Relaxed structures: LaY2LuO6

A uniaxial stress strained LaY2LuO6 along [0001]. Positive strain is tensile. Indices refer to the conventional cell of the ordered crystal (P3m1). The atoms and the rest of the lattice relaxed, so that the only stress is the imposed one.

LaY2LuO6 (P3m1), +1.5% uniaxial strain along [0001], relaxed in PBE (VASP):
{"group": "P3m1", "cell": {"a": 3.704, "c": 12.033}, "sites": [["La", "1a", 0, 0, 0.1211], ["Lu", "1a", 0, 0, 0.6248], ["O", "1a", 0, 0, 0.3366], ["O", "1a", 0, 0, 0.8129], ["O", "1b", "1/3", "2/3", 0.5097], ["O", "1b", "1/3", "2/3", 0.9887], ["O", "1c", "2/3", "1/3", 0.1882], ["O", "1c", "2/3", "1/3", 0.6715], ["Y", "1c", "2/3", "1/3", 0.3847], ["Y", "1c", "2/3", "1/3", 0.8617]]}

LaY2LuO6 (P3m1), +3% uniaxial strain along [0001], relaxed in PBE (VASP):
{"group": "P3m1", "cell": {"a": 3.691, "c": 12.211}, "sites": [["La", "1a", 0, 0, 0.1208], ["Lu", "1a", 0, 0, 0.6253], ["O", "1a", 0, 0, 0.3364], ["O", "1a", 0, 0, 0.8126], ["O", "1b", "1/3", "2/3", 0.5099], ["O", "1b", "1/3", "2/3", 0.9885], ["O", "1c", "2/3", "1/3", 0.188], ["O", "1c", "2/3", "1/3", 0.6723], ["Y", "1c", "2/3", "1/3", 0.3846], ["Y", "1c", "2/3", "1/3", 0.8616]]}

LaY2LuO6 (P3m1), +4.5% uniaxial strain along [0001], relaxed in PBE (VASP):
{"group": "P3m1", "cell": {"a": 3.678, "c": 12.389}, "sites": [["La", "1a", 0, 0, 0.1203], ["Lu", "1a", 0, 0, 0.6257], ["O", "1a", 0, 0, 0.3364], ["O", "1a", 0, 0, 0.8123], ["O", "1b", "1/3", "2/3", 0.5102], ["O", "1b", "1/3", "2/3", 0.9882], ["O", "1c", "2/3", "1/3", 0.1877], ["O", "1c", "2/3", "1/3", 0.673], ["Y", "1c", "2/3", "1/3", 0.3847], ["Y", "1c", "2/3", "1/3", 0.8615]]}

LaY2LuO6 (P3m1), +4.5% uniaxial strain along [0001], other dimensions held, relaxed in PBE (VASP):
{"group": "P3m1", "cell": {"a": 3.718, "c": 12.389}, "sites": [["La", "1a", 0, 0, 0.1206], ["Lu", "1a", 0, 0, 0.6262], ["O", "1a", 0, 0, 0.3369], ["O", "1a", 0, 0, 0.8125], ["O", "1b", "1/3", "2/3", 0.5105], ["O", "1b", "1/3", "2/3", 0.9887], ["O", "1c", "2/3", "1/3", 0.1871], ["O", "1c", "2/3", "1/3", 0.673], ["Y", "1c", "2/3", "1/3", 0.3838], ["Y", "1c", "2/3", "1/3", 0.8606]]}
